Relaxed structures: ZnGa2Se4

One point defect at a time was put into ZnGa2Se4: Ga vacancy; Ga interstitial. The perfect cell has 35 atoms. Its lattice was held, and the atoms relaxed.

ZnGa2Se4 (I-42m), relaxed in r2SCAN+D3(BJ):
{"group": "I-42m", "cell": {"a": 5.43, "c": 11.177}, "sites": [["Ga", "4d", 0, 0.5, 0.25], ["Se", "8i", 0.2327, 0.2327, 0.6188], ["Zn", "2a", 0, 0, 0]]}

A neutral Ga vacancy in ZnGa2Se4 (I-42m), 35-atom cell, spin-polarized, relaxed in r2SCAN:
{"group": "I-4", "cell": {"a": 12.213, "c": 11.278}, "sites": [["Ga", "2d", 0, 0.5, 0.75], ["Ga", "8g", 0.0989, 0.7996, 0.2536], ["Ga", "8g", 0.1, 0.7995, 0.7512], ["Se", "8g", 0.0413, 0.6462, 0.3686], ["Se", "8g", 0.0473, 0.1411, 0.1195], ["Se", "8g", 0.0514, 0.1607, 0.6185], ["Se", "8g", 0.0561, 0.647, 0.8816], ["Se", "8g", 0.2392, 0.2541, 0.3784], ["Zn", "2b", 0, 0, 0.5], ["Zn", "8g", 0.1056, 0.3042, 0.0037]]}

A neutral Ga vacancy in ZnGa2Se4 (I-42m), 35-atom cell, spin-polarized, relaxed in PBEsol (doubtful):
{"group": "I-4", "cell": {"a": 12.133, "c": 11.11}, "sites": [["Ga", "2d", 0, 0.5, 0.75], ["Ga", "8g", 0.0986, 0.7984, 0.2536], ["Ga", "8g", 0.0994, 0.7994, 0.7501], ["Se", "8g", 0.038, 0.644, 0.367], ["Se", "8g", 0.0464, 0.1377, 0.117], ["Se", "8g", 0.0534, 0.1641, 0.6141], ["Se", "8g", 0.0589, 0.6463, 0.8847], ["Se", "8g", 0.237, 0.2546, 0.3827], ["Zn", "2b", 0, 0, 0.5], ["Zn", "8g", 0.1048, 0.3055, 0.0066]]}

A neutral Ga vacancy in ZnGa2Se4 (I-42m), 35-atom cell, spin-polarized, relaxed in r2SCAN+D3(BJ):
{"group": "I-4", "cell": {"a": 12.142, "c": 11.177}, "sites": [["Ga", "2d", 0, 0.5, 0.75], ["Ga", "8g", 0.0989, 0.799, 0.2527], ["Ga", "8g", 0.0996, 0.7995, 0.7512], ["Se", "8g", 0.0393, 0.6447, 0.3672], ["Se", "8g", 0.047, 0.14, 0.1182], ["Se", "8g", 0.0525, 0.1616, 0.6177], ["Se", "8g", 0.0574, 0.6465, 0.8828], ["Se", "8g", 0.2384, 0.2537, 0.38], ["Zn", "2b", 0, 0, 0.5], ["Zn", "8g", 0.1051, 0.305, 0.0047]]}

A neutral Ga interstitial in ZnGa2Se4 (I-42m), 35-atom cell, relaxed in r2SCAN:
36
Lattice="2.7309 8.1928 5.639 -8.1928 2.7309 5.639 -2.7309 -8.1928 5.639" pbc="T T T"
Ga 0.045 2.741 2.782
Ga -2.598 0.014 2.927
Se -4.103 -1.219 4.34
Se -1.198 1.361 4.328
Se 1.257 4.236 4.264
Zn -2.745 -2.798 5.616
Zn -2.741 2.746 5.628
Zn -8.134 2.661 5.769
Se -4.202 -4.243 6.946
Se -1.264 -1.351 6.922
Se -4.17 1.221 6.865
Se -1.267 4.198 6.949
Se -6.758 -1.235 7.021
Se -6.699 4.137 7.013
Se 1.223 6.735 6.992
Ga -2.797 -0.139 8.324
Ga -5.507 -2.796 8.41
Ga 0.034 2.752 8.369
Ga -2.583 5.619 8.411
Ga -8.283 -0.047 8.48
Ga -5.468 2.567 8.523
Se -1.304 1.268 9.777
Se -9.511 -1.535 9.929
Se -4.067 -1.525 9.874
Se -4.023 4.356 9.853
Se -4.032 9.449 9.948
Se -6.931 -3.979 9.964
Se -7.136 1.413 9.961
Ga -3.718 1.864 10.322
Zn -5.59 -0.054 11.132
Zn -5.51 5.594 11.336
Se -6.905 -1.47 12.614
Se -6.89 3.999 12.57
Se -4.137 1.342 12.812
Ga -8.178 -0.012 14.078
Ga -5.533 2.797 14.19

A neutral Ga interstitial in ZnGa2Se4 (I-42m), 35-atom cell, relaxed in PBEsol:
36
Lattice="2.7129 8.1388 5.5552 -8.1388 2.7129 5.5552 -2.7129 -8.1388 5.5552" pbc="T T T"
Ga 0.008 2.73 2.755
Ga -2.581 -0.019 2.92
Se 1.212 4.228 4.236
Se -4.12 -1.219 4.328
Se -1.162 1.313 4.325
Zn -2.727 -2.793 5.55
Zn -2.717 2.734 5.551
Zn -8.075 2.626 5.675
Se -4.222 -4.255 6.804
Se -1.259 -1.301 6.789
Se -4.195 1.237 6.754
Se -6.666 4.183 6.839
Se -1.221 4.209 6.797
Se -6.679 -1.217 6.866
Se 1.2 6.667 6.861
Ga -2.792 -0.108 8.245
Ga 0.084 2.775 8.24
Ga -5.477 -2.787 8.284
Ga -8.182 -0.012 8.344
Ga -5.455 2.657 8.322
Ga -2.585 5.584 8.261
Se -1.229 1.291 9.651
Se -4.017 4.256 9.691
Se -4.026 -1.571 9.778
Se -9.372 -1.502 9.818
Se -7.016 1.478 9.817
Se -3.973 9.332 9.844
Se -6.912 -3.935 9.854
Ga -3.683 1.749 10.155
Zn -5.546 -0.077 10.985
Zn -5.483 5.541 11.16
Se -6.868 3.944 12.348
Se -6.924 -1.485 12.383
Se -4.106 1.303 12.641
Ga -8.146 0.003 13.868
Ga -5.512 2.773 13.994

A neutral Ga interstitial in ZnGa2Se4 (I-42m), 35-atom cell, relaxed in r2SCAN+D3(BJ):
36
Lattice="2.715 8.1451 5.5886 -8.1451 2.715 5.5886 -2.715 -8.1451 5.5886" pbc="T T T"
Ga 0.048 2.725 2.756
Ga -2.575 0.008 2.912
Se 1.237 4.226 4.236
Se -4.089 -1.205 4.316
Se -1.177 1.347 4.305
Zn -2.732 -2.789 5.568
Zn -2.727 2.73 5.576
Zn -8.086 2.643 5.722
Se -1.249 -1.337 6.847
Se -4.154 1.202 6.784
Se -4.191 -4.236 6.874
Se -6.709 -1.218 6.948
Se -6.648 4.121 6.94
Se -1.248 4.179 6.872
Se 1.204 6.686 6.919
Ga -2.78 -0.138 8.246
Ga -5.472 -2.78 8.332
Ga 0.036 2.734 8.289
Ga -2.562 5.591 8.327
Ga -8.234 -0.047 8.403
Ga -5.436 2.543 8.444
Se -1.3 1.267 9.699
Se -9.445 -1.537 9.849
Se -4.035 -1.521 9.799
Se -3.995 4.34 9.77
Se -6.9 -3.941 9.887
Se -7.111 1.418 9.885
Se -3.998 9.383 9.872
Ga -3.701 1.865 10.23
Zn -5.558 -0.046 11.028
Zn -5.486 5.565 11.237
Se -6.856 3.96 12.445
Se -6.875 -1.47 12.487
Se -4.107 1.332 12.702
Ga -8.128 -0.012 13.95
Ga -5.5 2.783 14.068
